La6CoRhC8 (P-1)

La6CoRhC8 was modelled from La3CoC4 (P-1) by replacing 50% of the Co by Rh in an ordered pattern.

Structure relaxed by PBEsol in the program Quantum ESPRESSO. Relaxed separately: the machine-learned potential MACE-MPA-0 and r2SCAN (VASP).

Computing times, on virtual CPUs of a shared AMD EPYC server
Method | k-points | One run
PBEsol (Quantum ESPRESSO) | 6×6×4 | 7 min on 16 CPUs
r2SCAN (VASP) | 6×6×4 | not given
MS-PBEl (VASP) | 6×6×4 | not given
MACE-MPA-0 | n/a | under 1 s on 1 CPU
One run is the wall time to compute the 16-atom cell from scratch, at fixed geometry with those k-points, plus any analysis of its bands, orbitals and charges, which differs between methods.

The properties listed below are for a state with no moment on Co. The formation energy's elemental references include diamond-cubic C. The density of states is a broadened average over interpolated bands, and can be 20% or more from the value at the Fermi level itself.

The crystal is triclinic (P-1). Its primitive cell in POSCAR format:
La6CoRhC8
1.0
-3.8032 4.3088 -0.0154
-3.7632 -4.3051 0.0101
1.9992 -1.2372 8.2585
C Rh Co La
8 1 1 6
Direct
0.557 0.7824 0.6711
0.0529 0.2773 0.6527
0.9471 0.7227 0.3473
0.443 0.2176 0.3289
0.5304 0.8763 0.8103
0.035 0.3597 0.7956
0.965 0.6403 0.2044
0.4696 0.1237 0.1897
0 0.5 0
0.5 0 0
0 0 0
0.5 0.5 0
0.4474 0.7291 0.3546
0.9462 0.2255 0.3472
0.0538 0.7745 0.6528
0.5526 0.2709 0.6454

Method | Formation energy (eV/atom) | Volume per atom (Å³) | Bulk modulus (GPa) | Density of states within 0.4 eV of E_F (states/eV per atom)
PBEsol | −0.269 | 16.81 | n/a | 0.34
MACE-MPA-0 | −0.347 | 17.41 | 89 | n/a
r2SCAN | −0.433 | 17.40 | n/a | 0.33

It has no band gap in PBEsol.

At 0 K, MACE-MPA-0 finds no imaginary vibration in a supercell of 64 atoms. Its PBEsol energy of mixing from La3CoC4 and La3RhC4 in the C2/m structure is +4 meV/atom.